Relaxed structures: MgAl2Se4

In MgAl2Se4, one Al atom in 8 was replaced by Ga or In. All runs used one cell of 28 atoms, in which the atoms and the lattice relaxed.

MgAl2Se4 (P-42m), relaxed in SG4 (VASP):
{"group": "P-42m", "cell": {"a": 5.418, "c": 5.871}, "sites": [["Al", "2f", 0, 0.5, 0.5], ["Mg", "1a", 0, 0, 0], ["Se", "4n", 0.2721, 0.2721, 0.2522]]}

MgAl2Se4 (P-42m), relaxed in LDA (VASP):
{"group": "P-42m", "cell": {"a": 5.398, "c": 5.794}, "sites": [["Al", "2f", 0, 0.5, 0.5], ["Mg", "1a", 0, 0, 0], ["Se", "4n", 0.2723, 0.2723, 0.2502]]}

Ga substituting for Al in MgAl2Se4 (P-42m), 1 in 8, relaxed in HSE06 (our DFT code):
{"group": "I222", "cell": {"a": 10.923, "b": 10.931, "c": 11.909}, "sites": [["Al", "2a", 0, 0, 0], ["Al", "2b", 0, 0.5, 0.5], ["Al", "2c", 0, 0, 0.5], ["Al", "8k", 0.2497, 0.2503, 0.5003], ["Ga", "2d", 0, 0.5, 0], ["Mg", "8k", 0, 0.2499, 0.25], ["Se", "8k", 0.1331, 0.3835, 0.621], ["Se", "8k", 0.1332, 0.117, 0.8794], ["Se", "8k", 0.1332, 0.117, 0.3794], ["Se", "8k", 0.1349, 0.3828, 0.122]]}

Ga substituting for Al in MgAl2Se4 (P-42m), 1 in 8, relaxed in PBEsol (our DFT code):
{"group": "I222", "cell": {"a": 10.864, "b": 10.878, "c": 11.754}, "sites": [["Al", "2a", 0, 0, 0], ["Al", "2b", 0, 0.5, 0.5], ["Al", "2c", 0, 0, 0.5], ["Al", "8k", 0.2498, 0.2502, 0.5003], ["Ga", "2d", 0, 0.5, 0], ["Mg", "8k", 0.0001, 0.25, 0.25], ["Se", "8k", 0.1356, 0.1146, 0.8765], ["Se", "8k", 0.1356, 0.3859, 0.6238], ["Se", "8k", 0.1356, 0.1146, 0.3766], ["Se", "8k", 0.137, 0.3854, 0.1246]]}

Ga substituting for Al in MgAl2Se4 (P-42m), 1 in 8, relaxed in r2SCAN (our DFT code):
{"group": "I222", "cell": {"a": 10.93, "b": 10.932, "c": 11.861}, "sites": [["Al", "2a", 0, 0, 0], ["Al", "2b", 0, 0.5, 0.5], ["Al", "2d", 0, 0.5, 0], ["Al", "8k", 0.2499, 0.2498, 0.0002], ["Ga", "2c", 0, 0, 0.5], ["Mg", "8k", 0.2499, 0, 0.25], ["Se", "8k", 0.1165, 0.1332, 0.1214], ["Se", "8k", 0.1169, 0.1349, 0.6225], ["Se", "8k", 0.117, 0.3668, 0.3789], ["Se", "8k", 0.117, 0.3669, 0.8789]]}

Ga substituting for Al in MgAl2Se4 (P-42m), 1 in 8, relaxed in SG4 (VASP):
{"group": "I222", "cell": {"a": 10.831, "b": 10.854, "c": 11.732}, "sites": [["Al", "2a", 0, 0, 0], ["Al", "2b", 0, 0.5, 0.5], ["Al", "2c", 0, 0, 0.5], ["Al", "8k", 0.2497, 0.2503, 0.5003], ["Ga", "2d", 0, 0.5, 0], ["Mg", "8k", 0.0001, 0.2499, 0.25], ["Se", "8k", 0.1359, 0.3863, 0.6243], ["Se", "8k", 0.1361, 0.1142, 0.8761], ["Se", "8k", 0.1361, 0.1142, 0.3763], ["Se", "8k", 0.1375, 0.3856, 0.1249]]}

In substituting for Al in MgAl2Se4 (P-42m), 1 in 8, relaxed in HSE06 (our DFT code):
{"group": "I222", "cell": {"a": 10.92, "b": 11.082, "c": 11.925}, "sites": [["Al", "2a", 0, 0, 0], ["Al", "2b", 0, 0.5, 0.5], ["Al", "2c", 0, 0, 0.5], ["Al", "8k", 0.2474, 0.2536, 0.5022], ["In", "2d", 0, 0.5, 0], ["Mg", "8k", 0.0001, 0.2469, 0.2515], ["Se", "8k", 0.1309, 0.385, 0.6221], ["Se", "8k", 0.1331, 0.1176, 0.8807], ["Se", "8k", 0.1339, 0.1179, 0.3818], ["Se", "8k", 0.1435, 0.3749, 0.1295]]}

In substituting for Al in MgAl2Se4 (P-42m), 1 in 8, relaxed in PBEsol (our DFT code):
{"group": "I222", "cell": {"a": 10.853, "b": 11.028, "c": 11.768}, "sites": [["Al", "2a", 0, 0, 0], ["Al", "2b", 0, 0.5, 0.5], ["Al", "2c", 0, 0, 0.5], ["Al", "8k", 0.2474, 0.2534, 0.5023], ["In", "2d", 0, 0.5, 0], ["Mg", "8k", 0.0001, 0.2474, 0.2513], ["Se", "8k", 0.1336, 0.3875, 0.625], ["Se", "8k", 0.1355, 0.1154, 0.8779], ["Se", "8k", 0.1362, 0.1157, 0.379], ["Se", "8k", 0.1462, 0.3777, 0.1324]]}

In substituting for Al in MgAl2Se4 (P-42m), 1 in 8, relaxed in r2SCAN (our DFT code):
{"group": "I222", "cell": {"a": 10.932, "b": 11.082, "c": 11.879}, "sites": [["Al", "2a", 0, 0, 0], ["Al", "2b", 0, 0.5, 0.5], ["Al", "2c", 0, 0, 0.5], ["Al", "8k", 0.2474, 0.2535, 0.5022], ["In", "2d", 0, 0.5, 0], ["Mg", "8k", 0.0001, 0.247, 0.2514], ["Se", "8k", 0.131, 0.3851, 0.6225], ["Se", "8k", 0.133, 0.1176, 0.8803], ["Se", "8k", 0.1338, 0.1179, 0.3813], ["Se", "8k", 0.1438, 0.375, 0.1302]]}

In substituting for Al in MgAl2Se4 (P-42m), 1 in 8, relaxed in SG4 (VASP):
{"group": "I222", "cell": {"a": 10.812, "b": 11.013, "c": 11.75}, "sites": [["Al", "2a", 0, 0, 0], ["Al", "2b", 0, 0.5, 0.5], ["Al", "2c", 0, 0, 0.5], ["Al", "8k", 0.2473, 0.2535, 0.5024], ["In", "2d", 0, 0.5, 0], ["Mg", "8k", 0.0001, 0.2472, 0.2515], ["Se", "8k", 0.1339, 0.388, 0.6255], ["Se", "8k", 0.1359, 0.115, 0.8776], ["Se", "8k", 0.1368, 0.1154, 0.3788], ["Se", "8k", 0.1468, 0.3778, 0.1329]]}

In substituting for Al in MgAl2Se4 (P-42m), 1 in 8, relaxed in LDA (VASP):
{"group": "I222", "cell": {"a": 10.788, "b": 10.946, "c": 11.593}, "sites": [["Al", "2a", 0, 0, 0], ["Al", "2b", 0, 0.5, 0.5], ["Al", "2c", 0, 0, 0.5], ["Al", "8k", 0.2475, 0.2532, 0.5023], ["In", "2d", 0, 0.5, 0], ["Mg", "8k", 0.0001, 0.2477, 0.2512], ["Se", "8k", 0.1343, 0.3881, 0.6264], ["Se", "8k", 0.136, 0.1149, 0.8765], ["Se", "8k", 0.1367, 0.1152, 0.3775], ["Se", "8k", 0.1467, 0.3787, 0.1338]]}
